Relaxed structures: Zn2SiO4

In Zn2SiO4, one Si atom in 4 was replaced by Ga or Ge. All runs used one cell of 28 atoms, in which the atoms and the lattice relaxed.

Zn2SiO4 (Imma), relaxed in r2SCAN+rVV10:
{"group": "Imma", "cell": {"a": 5.726, "b": 11.476, "c": 8.351}, "sites": [["O", "4e", 0, 0.25, 0.2841], ["O", "4e", 0, 0.25, 0.7846], ["O", "8h", 0, 0.0118, 0.2565], ["O", "16j", 0.2368, 0.123, 0.4919], ["Si", "8h", 0, 0.1207, 0.3827], ["Zn", "4a", 0, 0, 0], ["Zn", "4e", 0, 0.25, 0.0303], ["Zn", "8g", 0.25, 0.1259, 0.75]]}

Zn2SiO4 (Imma), relaxed in HISS:
{"group": "Imma", "cell": {"a": 5.711, "b": 11.455, "c": 8.366}, "sites": [["O", "4e", 0, 0.25, 0.2861], ["O", "4e", 0, 0.25, 0.7857], ["O", "8h", 0, 0.0121, 0.2577], ["O", "16j", 0.2363, 0.1228, 0.4911], ["Si", "8h", 0, 0.1207, 0.3829], ["Zn", "4a", 0, 0, 0], ["Zn", "4e", 0, 0.25, 0.0308], ["Zn", "8g", 0.25, 0.1261, 0.75]]}

Ga substituting for Si in Zn2SiO4 (Imma), 1 in 4, spin-polarized, relaxed in r2SCAN:
28
Lattice="5.7408 0 0 -2.8704 5.8062 4.2413 2.8704 -5.7846 4.2116" pbc="T T T"
O 5.741 -0.062 2.035
O 2.87 0.162 2.02
Zn 1.445 -1.444 2.09
Zn 4.295 -1.444 2.09
O 0 3.01 2.311
O 2.87 -2.85 2.398
Ga 0 1.354 3.217
Si 0 4.391 3.224
Zn 2.87 2.905 3.997
O -1.356 4.345 4.155
O 1.356 4.345 4.155
Zn 2.87 5.782 4.224
O 4.372 -4.346 4.269
O 7.109 -4.346 4.269
O 1.36 -1.373 4.294
O 4.381 -1.373 4.294
Zn 2.87 0.002 4.284
O 1.495 1.433 4.279
O 4.246 1.433 4.279
Zn 2.87 -2.882 4.5
Si 5.741 -4.361 5.174
Si 5.741 -1.376 5.215
O 5.741 -2.877 5.994
O 2.87 2.931 6.156
O 5.741 -0.127 6.284
Zn 1.442 1.47 6.345
Zn 4.299 1.47 6.345
O 2.87 -0.076 6.459

Ga substituting for Si in Zn2SiO4 (Imma), 1 in 4, spin-polarized, relaxed in PBEsol:
28
Lattice="5.746 0 0 -2.873 5.8095 4.236 2.873 -5.7911 4.2108" pbc="T T T"
O 5.746 -0.068 2.029
O 2.873 0.154 2.023
Zn 1.447 -1.447 2.091
Zn 4.299 -1.447 2.091
O 0 3.009 2.301
O 2.873 -2.851 2.406
Ga 0 1.352 3.218
Si 0 4.395 3.219
Zn 2.873 2.904 3.995
O -1.363 4.347 4.155
O 1.363 4.347 4.155
O 4.371 -4.352 4.26
O 7.121 -4.352 4.26
O 1.365 -1.378 4.285
O 4.381 -1.378 4.285
Zn 2.873 -0.001 4.279
O 1.499 1.436 4.28
O 4.247 1.436 4.28
Zn 2.873 -2.883 4.497
Si 5.746 -4.371 5.171
Si 5.746 -1.378 5.211
O 5.746 -2.883 6
O 2.873 2.932 6.146
O 5.746 -0.122 6.286
Zn 1.442 1.471 6.338
Zn 4.304 1.471 6.338
O 2.873 -0.072 6.449
Zn 5.746 -0.006 8.428

Ga substituting for Si in Zn2SiO4 (Imma), 1 in 4, spin-polarized, relaxed in r2SCAN+rVV10:
28
Lattice="5.7298 0 0 -2.8649 5.7953 4.221 2.8649 -5.7732 4.1906" pbc="T T T"
O 5.73 -0.061 2.023
O 2.865 0.158 2.016
Zn 1.443 -1.442 2.08
Zn 4.287 -1.442 2.08
O 0 3.005 2.296
O 2.865 -2.846 2.38
Ga 0 1.352 3.201
Si 0 4.383 3.209
Zn 2.865 2.901 3.975
O -1.354 4.338 4.139
O 1.354 4.338 4.139
O 4.363 -4.337 4.246
O 7.097 -4.337 4.246
O 1.359 -1.372 4.269
O 4.371 -1.372 4.269
Zn 2.865 0.003 4.258
O 1.492 1.433 4.26
O 4.238 1.433 4.26
Zn 2.865 -2.875 4.475
Si 5.73 -4.354 5.152
Si 5.73 -1.374 5.189
O 5.73 -2.872 5.973
O 2.865 2.926 6.133
O 5.73 -0.125 6.256
Zn 1.439 1.468 6.315
Zn 4.291 1.468 6.315
O 2.865 -0.074 6.423
Zn 5.73 -0.002 8.392

Ge substituting for Si in Zn2SiO4 (Imma), 1 in 4, relaxed in r2SCAN:
28
Lattice="5.7687 0 0 -2.8844 5.7963 4.2128 2.8844 -5.7878 4.2011" pbc="T T T"
O 2.884 0.154 2.043
Zn 1.453 -1.473 2.09
Zn 4.316 -1.473 2.09
O 0 0.032 2.082
O 0 2.973 2.337
O 2.884 -2.896 2.403
Ge 0 1.376 3.213
Si 0 4.418 3.218
Zn 2.884 2.919 3.971
O -1.357 4.369 4.133
O 1.357 4.369 4.133
Zn 2.884 -0.022 4.228
O 1.445 1.437 4.198
O 4.323 1.437 4.198
O 4.403 -4.361 4.279
O 7.135 -4.361 4.279
O 1.357 -1.41 4.276
O 4.411 -1.41 4.276
Zn 2.884 -2.885 4.448
Si 5.769 -4.384 5.186
Si 5.769 -1.4 5.194
O 5.769 -2.893 6.005
O 2.884 2.912 6.04
O 5.769 -0.142 6.247
Zn 1.454 1.471 6.333
Zn 4.315 1.471 6.333
O 2.884 -0.103 6.387
Zn 5.769 -0.001 8.382

Ge substituting for Si in Zn2SiO4 (Imma), 1 in 4, relaxed in PBEsol:
28
Lattice="5.7711 0 0 -2.8856 5.7983 4.2146 2.8856 -5.7907 4.2041" pbc="T T T"
O 2.886 0.145 2.049
Zn 1.455 -1.475 2.091
Zn 4.316 -1.475 2.091
O 0 0.021 2.076
O 0 2.974 2.33
O 2.886 -2.898 2.413
Ge 0 1.371 3.215
Si 0 4.423 3.22
Zn 2.886 2.921 3.97
O -1.363 4.37 4.141
O 1.363 4.37 4.141
Zn 2.886 -0.024 4.231
O 1.453 1.438 4.207
O 4.319 1.438 4.207
O 4.399 -4.362 4.276
O 7.144 -4.362 4.276
O 1.363 -1.412 4.273
O 4.408 -1.412 4.273
Zn 2.886 -2.887 4.454
Si 5.771 -4.39 5.189
Si 5.771 -1.398 5.197
O 5.771 -2.895 6.016
O 2.886 2.912 6.036
O 5.771 -0.133 6.256
Zn 1.455 1.472 6.337
Zn 4.317 1.472 6.337
O 2.886 -0.095 6.385
Zn 5.771 -0.001 8.385

Ge substituting for Si in Zn2SiO4 (Imma), 1 in 4, relaxed in r2SCAN+rVV10:
28
Lattice="5.7565 0 0 -2.8783 5.784 4.1956 2.8783 -5.7752 4.1835" pbc="T T T"
O 2.878 0.15 2.039
Zn 1.45 -1.47 2.081
Zn 4.306 -1.47 2.081
O 0 0.03 2.07
O 0 2.966 2.322
O 2.878 -2.891 2.388
Ge 0 1.373 3.199
Si 0 4.409 3.204
Zn 2.878 2.913 3.955
O -1.356 4.359 4.118
O 1.356 4.359 4.118
Zn 2.878 -0.022 4.21
O 1.443 1.435 4.182
O 4.313 1.435 4.182
O 4.392 -4.351 4.26
O 7.121 -4.351 4.26
O 1.356 -1.408 4.256
O 4.401 -1.408 4.256
Zn 2.878 -2.879 4.428
Si 5.757 -4.375 5.167
Si 5.757 -1.397 5.173
O 5.757 -2.886 5.987
O 2.878 2.906 6.02
O 5.757 -0.139 6.224
Zn 1.451 1.469 6.306
Zn 4.306 1.469 6.306
O 2.878 -0.1 6.357
Zn 5.757 0 8.346

Ge substituting for Si in Zn2SiO4 (Imma), 1 in 4, relaxed in HISS:
28
Lattice="5.7426 0 0 -2.8713 5.7731 4.2006 2.8713 -5.7656 4.1903" pbc="T T T"
O 2.871 0.155 2.031
Zn 1.444 -1.468 2.084
Zn 4.298 -1.468 2.084
O 0 0.04 2.086
O 0 2.957 2.343
O 2.871 -2.884 2.399
Ge 0 1.374 3.204
Si 0 4.401 3.209
Zn 2.871 2.903 3.958
O -1.349 4.352 4.116
O 1.349 4.352 4.116
Zn 2.871 -0.02 4.219
O 1.432 1.427 4.179
O 4.31 1.427 4.179
O 4.385 -4.346 4.271
O 7.101 -4.346 4.271
O 1.35 -1.404 4.27
O 4.393 -1.404 4.27
Zn 2.871 -2.874 4.439
Si 5.743 -4.368 5.171
Si 5.743 -1.395 5.181
O 5.743 -2.883 5.979
O 2.871 2.9 6.019
O 5.743 -0.144 6.226
Zn 1.447 1.468 6.313
Zn 4.296 1.468 6.313
O 2.871 -0.106 6.375
Zn 5.743 -0.002 8.362
